Relaxed structures: Ba2AuInCl8

Hydrostatic pressure was applied to Ba2AuInCl8. The atoms and the lattice relaxed at each pressure.

Ba2AuInCl8 (P4mm), at 0.5 GPa, relaxed in PBE+D3(BJ) (VASP):
{"group": "P4mm", "cell": {"a": 5.0, "c": 13.563}, "sites": [["Au", "1b", 0.5, 0.5, 0.8715], ["Ba", "1a", 0, 0, 0.6697], ["Ba", "1b", 0.5, 0.5, 0.3891], ["Cl", "1a", 0, 0, 0.3181], ["Cl", "1b", 0.5, 0.5, 0.6678], ["Cl", "2c", 0, 0.5, 0.1118], ["Cl", "2c", 0, 0.5, 0.5068], ["Cl", "2c", 0, 0.5, 0.8558], ["In", "1a", 0, 0, 0.1351]]}

Ba2AuInCl8 (P4mm), at 1 GPa, relaxed in PBE+D3(BJ) (VASP):
{"group": "P4mm", "cell": {"a": 4.991, "c": 13.299}, "sites": [["Au", "1b", 0.5, 0.5, 0.8743], ["Ba", "1a", 0, 0, 0.6683], ["Ba", "1b", 0.5, 0.5, 0.3837], ["Cl", "1a", 0, 0, 0.3189], ["Cl", "1b", 0.5, 0.5, 0.6678], ["Cl", "2c", 0, 0.5, 0.1142], ["Cl", "2c", 0, 0.5, 0.505], ["Cl", "2c", 0, 0.5, 0.858], ["In", "1a", 0, 0, 0.1327]]}

Ba2AuInCl8 (P4mm), at 2 GPa, relaxed in PBE+D3(BJ) (VASP):
{"group": "P4mm", "cell": {"a": 4.966, "c": 12.509}, "sites": [["Au", "1b", 0.5, 0.5, 0.8883], ["Ba", "1a", 0, 0, 0.6548], ["Ba", "1b", 0.5, 0.5, 0.3571], ["Cl", "1a", 0, 0, 0.309], ["Cl", "1b", 0.5, 0.5, 0.6735], ["Cl", "2c", 0, 0.5, 0.1353], ["Cl", "2c", 0, 0.5, 0.4965], ["Cl", "2c", 0, 0.5, 0.8753], ["In", "1a", 0, 0, 0.1031]]}
